Relaxed structures: SnSi11

One point defect at a time was put into SnSi11: Si vacancy (site 6 of 7); Sn vacancy; Li interstitial. The perfect cell has 48 atoms. Its lattice was held, and the atoms relaxed.

A neutral Si vacancy (site 6 of 7) in SnSi11 (R3), 48-atom cell, relaxed in LDA:
{"group": "R3", "cell": {"a": 13.372, "c": 19.163}, "sites": [["Si", "3a", 0, 0, 0.1532], ["Si", "3a", 0, 0, 0.3485], ["Si", "3a", 0, 0, 0.471], ["Si", "3a", 0, 0, 0.8045], ["Si", "9b", 0.0006, 0.8397, 0.5229], ["Si", "9b", 0.0013, 0.3368, 0.5208], ["Si", "9b", 0.0013, 0.8375, 0.8554], ["Si", "9b", 0.0042, 0.5028, 0.476], ["Si", "9b", 0.0087, 0.8853, 0.645], ["Si", "9b", 0.0109, 0.344, 0.6438], ["Si", "9b", 0.0175, 0.5099, 0.3521], ["Si", "9b", 0.1515, 0.6701, 0.6444], ["Si", "9b", 0.1653, 0.6697, 0.8529], ["Si", "9b", 0.1655, 0.8317, 0.4874], ["Si", "9b", 0.1663, 0.3334, 0.0244], ["Si", "9b", 0.1674, 0.3357, 0.149], ["Si", "9b", 0.1709, 0.6759, 0.9756], ["Sn", "3a", 0, 0, 0.0208], ["Sn", "9b", 0.1708, 0.8244, 0.3541]]}

A neutral Sn vacancy in SnSi11 (R3), 48-atom cell, relaxed in LDA:
{"group": "R3", "cell": {"a": 13.372, "c": 19.163}, "sites": [["Si", "3a", 0, 0, 0.1312], ["Si", "3a", 0, 0, 0.3524], ["Si", "3a", 0, 0, 0.4765], ["Si", "3a", 0, 0, 0.6884], ["Si", "3a", 0, 0, 0.8118], ["Si", "9b", 0.0005, 0.8345, 0.5207], ["Si", "9b", 0.001, 0.8565, 0.9832], ["Si", "9b", 0.0012, 0.5007, 0.4779], ["Si", "9b", 0.0014, 0.5016, 0.8133], ["Si", "9b", 0.0015, 0.3235, 0.9777], ["Si", "9b", 0.0024, 0.3344, 0.8547], ["Si", "9b", 0.0027, 0.8373, 0.8588], ["Si", "9b", 0.0113, 0.5068, 0.6886], ["Si", "9b", 0.0147, 0.8436, 0.6432], ["Si", "9b", 0.1637, 0.1607, 0.1839], ["Si", "9b", 0.1678, 0.8318, 0.4879], ["Si", "9b", 0.1718, 0.8278, 0.6869], ["Si", "9b", 0.1721, 0.1563, 0.3077], ["Sn", "9b", 0.0003, 0.5019, 0.0216]]}

A neutral Li interstitial in SnSi11 (R3), 48-atom cell, relaxed in LDA:
49
Lattice="6.6859 -3.8601 6.3877 0 7.7202 6.3877 -6.6859 -3.8601 6.3877" pbc="T T T"
Sn -0.023 0.042 0.361
Si -0.026 0.036 2.897
Si 2.243 -0.047 3.527
Si -1.157 2.001 3.548
Si -1.179 -1.89 3.552
Li 1.183 1.939 4.757
Si -1.241 -1.77 5.9
Si 2.165 -0.15 5.908
Si -1.064 1.999 5.932
Sn -0.022 -3.82 6.743
Si -0.031 0.042 6.686
Sn 3.344 1.968 6.747
Si -3.365 -1.89 6.814
Si 3.332 -1.922 6.814
Sn -3.448 1.971 6.752
Si -0.028 3.897 6.798
Si -0.024 0.041 9.06
Si -3.36 -1.89 9.199
Si 3.285 -1.895 9.194
Si -0.017 3.905 9.185
Si -0.026 -3.822 9.275
Si -3.339 2.016 9.28
Si 3.319 1.966 9.28
Si -1.159 -5.75 9.944
Si 2.211 -3.865 9.942
Si -1.108 -1.859 9.937
Si 2.157 0.049 9.933
Si -4.496 0.096 9.912
Si -1.098 1.939 9.932
Si 5.565 1.94 9.942
Si -4.463 3.95 9.947
Si 2.224 3.921 9.935
Si -1.238 -5.628 12.291
Si 2.132 -3.993 12.288
Si -0.96 -1.862 12.284
Si -4.569 0.199 12.297
Si 2.086 0.187 12.278
Si -1.182 1.821 12.279
Si 5.492 1.823 12.29
Si -4.327 3.937 12.293
Si 2.359 3.915 12.281
Si -0.03 -3.826 13.095
Si -3.344 1.995 13.083
Si 3.322 1.969 13.089
Si -0.027 0.046 13.2
Si -3.337 1.931 15.45
Si -0.027 -3.817 15.469
Si 3.32 1.975 15.459
Si -0.019 0.038 15.582
